Relaxed structures: Sr5Ge2Sb

One point defect at a time was put into Sr5Ge2Sb: Sr vacancy (14-fold site); Sb vacancy; Ge-on-Sb antisite. The perfect cell has 32 atoms. Its lattice was held, and the atoms relaxed.

Sr5Ge2Sb (Fmmm), relaxed in r2SCAN:
{"group": "Fmmm", "cell": {"a": 11.779, "b": 11.779, "c": 15.561}, "sites": [["Ge", "8g", 0.1156, 0, 0], ["Ge", "8h", 0, 0.1155, 0.5], ["Sb", "8f", 0.25, 0.25, 0.25], ["Sr", "8e", 0.25, 0.25, 0], ["Sr", "16m", 0, 0.1717, 0.1393], ["Sr", "16n", 0.1717, 0, 0.3607]]}

Sr5Ge2Sb (Fmmm), relaxed in PBEsol:
{"group": "Fmmm", "cell": {"a": 11.656, "b": 11.656, "c": 15.298}, "sites": [["Ge", "8g", 0.1159, 0, 0], ["Ge", "8h", 0, 0.1157, 0.5], ["Sb", "8f", 0.25, 0.25, 0.25], ["Sr", "8e", 0.25, 0.25, 0], ["Sr", "16m", 0, 0.1716, 0.1401], ["Sr", "16n", 0.1717, 0, 0.3599]]}

A neutral Sr vacancy (14-fold site) in Sr5Ge2Sb (Fmmm), 32-atom cell, relaxed in r2SCAN:
{"group": "C2/m", "cell": {"a": 11.779, "b": 15.561, "c": 11.779, "beta": 90.0}, "sites": [["Ge", "4i", 0.1361, 0.5, 0.7496], ["Ge", "4i", 0.1396, 0, 0.2617], ["Ge", "4i", 0.2371, 0.5, 0.1405], ["Ge", "4i", 0.25, 0.5, 0.365], ["Sb", "4g", 0, 0.2606, 0], ["Sb", "4h", 0, 0.2479, 0.5], ["Sr", "2b", 0, 0.5, 0], ["Sr", "2c", 0, 0, 0.5], ["Sr", "2d", 0, 0.5, 0.5], ["Sr", "8j", 0.0715, 0.3613, 0.2501], ["Sr", "8j", 0.0716, 0.1278, 0.7677], ["Sr", "8j", 0.235, 0.1286, 0.0699], ["Sr", "8j", 0.2499, 0.1385, 0.4262]]}

A neutral Sr vacancy (14-fold site) in Sr5Ge2Sb (Fmmm), 32-atom cell, relaxed in PBEsol:
{"group": "C2/m", "cell": {"a": 11.656, "b": 15.298, "c": 11.656, "beta": 90.0}, "sites": [["Ge", "4i", 0.1354, 0.5, 0.7504], ["Ge", "4i", 0.1395, 0, 0.2615], ["Ge", "4i", 0.237, 0.5, 0.1407], ["Ge", "4i", 0.2496, 0, 0.6342], ["Sb", "4g", 0, 0.2616, 0], ["Sb", "4h", 0, 0.2472, 0.5], ["Sr", "2b", 0, 0.5, 0], ["Sr", "2c", 0, 0, 0.5], ["Sr", "2d", 0, 0.5, 0.5], ["Sr", "8j", 0.072, 0.1294, 0.7669], ["Sr", "8j", 0.0722, 0.3598, 0.2507], ["Sr", "8j", 0.2351, 0.1301, 0.07], ["Sr", "8j", 0.2497, 0.3599, 0.5748]]}

A neutral Sb vacancy in Sr5Ge2Sb (Fmmm), 32-atom cell, relaxed in r2SCAN:
{"group": "C222", "cell": {"a": 11.779, "b": 15.561, "c": 11.779}, "sites": [["Ge", "4k", 0.25, 0.25, 0.6331], ["Ge", "4k", 0.25, 0.25, 0.8652], ["Ge", "8l", 0.134, 0.2491, 0.2487], ["Sb", "2a", 0, 0, 0], ["Sb", "2c", 0, 0.5, 0.5], ["Sb", "2d", 0, 0, 0.5], ["Sr", "4g", 0, 0.2388, 0], ["Sr", "4h", 0, 0.2452, 0.5], ["Sr", "8l", 0.0778, 0.3875, 0.7466], ["Sr", "8l", 0.0832, 0.1081, 0.7494], ["Sr", "8l", 0.2472, 0.3901, 0.4184], ["Sr", "8l", 0.2487, 0.3892, 0.079]]}

A neutral Sb vacancy in Sr5Ge2Sb (Fmmm), 32-atom cell, relaxed in PBEsol:
{"group": "C222", "cell": {"a": 11.656, "b": 15.298, "c": 11.656}, "sites": [["Ge", "4k", 0.25, 0.25, 0.6331], ["Ge", "4k", 0.25, 0.25, 0.8657], ["Ge", "8l", 0.1338, 0.2494, 0.249], ["Sb", "2a", 0, 0, 0], ["Sb", "2c", 0, 0.5, 0.5], ["Sb", "2d", 0, 0, 0.5], ["Sr", "4g", 0, 0.2383, 0], ["Sr", "4h", 0, 0.247, 0.5], ["Sr", "8l", 0.0782, 0.3883, 0.7476], ["Sr", "8l", 0.0823, 0.1076, 0.7489], ["Sr", "8l", 0.2481, 0.3908, 0.4191], ["Sr", "8l", 0.2481, 0.3898, 0.0794]]}

A neutral Ge-on-Sb antisite in Sr5Ge2Sb (Fmmm), 32-atom cell, relaxed in r2SCAN:
{"group": "C222", "cell": {"a": 11.779, "b": 15.561, "c": 11.779}, "sites": [["Ge", "2b", 0, 0.5, 0], ["Ge", "4k", 0.25, 0.25, 0.6354], ["Ge", "4k", 0.25, 0.25, 0.8645], ["Ge", "8l", 0.1354, 0.2487, 0.2502], ["Sb", "2a", 0, 0, 0], ["Sb", "2c", 0, 0.5, 0.5], ["Sb", "2d", 0, 0, 0.5], ["Sr", "4g", 0, 0.2458, 0], ["Sr", "4h", 0, 0.2544, 0.5], ["Sr", "8l", 0.0755, 0.3901, 0.7572], ["Sr", "8l", 0.077, 0.1116, 0.7492], ["Sr", "8l", 0.2427, 0.39, 0.0755], ["Sr", "8l", 0.2494, 0.1116, 0.423]]}

A neutral Ge-on-Sb antisite in Sr5Ge2Sb (Fmmm), 32-atom cell, relaxed in PBEsol:
{"group": "C222", "cell": {"a": 11.656, "b": 15.298, "c": 11.656}, "sites": [["Ge", "2b", 0, 0.5, 0], ["Ge", "4k", 0.25, 0.25, 0.6352], ["Ge", "4k", 0.25, 0.25, 0.8648], ["Ge", "8l", 0.1351, 0.2487, 0.2501], ["Sb", "2a", 0, 0, 0], ["Sb", "2c", 0, 0.5, 0.5], ["Sb", "2d", 0, 0, 0.5], ["Sr", "4g", 0, 0.2461, 0], ["Sr", "4h", 0, 0.254, 0.5], ["Sr", "8l", 0.0759, 0.391, 0.7569], ["Sr", "8l", 0.0771, 0.1105, 0.7493], ["Sr", "8l", 0.243, 0.391, 0.0759], ["Sr", "8l", 0.2495, 0.1106, 0.423]]}
